Relaxed structures: Ti6GaN

In Ti6GaN, every N atom was replaced by C or O. Each began in the structure of Ti6GaN, and the atoms and the lattice relaxed within its symmetry.

Ti6GaN (R-3), relaxed in vdW-DF3-opt1 (Quantum ESPRESSO):
{"group": "R-3", "cell": {"a": 7.713, "c": 6.905}, "sites": [["Ga", "3a", 0, 0, 0], ["N", "3b", 0, 0, 0.5], ["Ti", "18f", 0.0794, 0.2521, 0.6609]]}

Ti6GaN (R-3), relaxed in LAK (VASP):
{"group": "R-3", "cell": {"a": 7.872, "c": 7.032}, "sites": [["Ga", "3a", 0, 0, 0], ["N", "3b", 0, 0, 0.5], ["Ti", "18f", 0.0803, 0.4987, 0.3263]]}

Ti6GaO (R-3), relaxed in PBEsol (our DFT code):
{"group": "R-3", "cell": {"a": 7.696, "c": 6.855}, "sites": [["Ga", "3a", 0, 0, 0], ["O", "3b", 0, 0, 0.5], ["Ti", "18f", 0.0773, 0.2545, 0.662]]}

Ti6GaO (R-3), relaxed in vdW-DF3-opt1 (Quantum ESPRESSO):
{"group": "R-3", "cell": {"a": 7.711, "c": 6.847}, "sites": [["Ga", "3a", 0, 0, 0], ["O", "3b", 0, 0, 0.5], ["Ti", "18f", 0.0776, 0.4891, 0.3284]]}

Ti6GaO (R-3), relaxed in LAK (VASP):
{"group": "R-3", "cell": {"a": 7.866, "c": 6.989}, "sites": [["Ga", "3a", 0, 0, 0], ["O", "3b", 0, 0, 0.5], ["Ti", "18f", 0.0775, 0.4913, 0.3286]]}
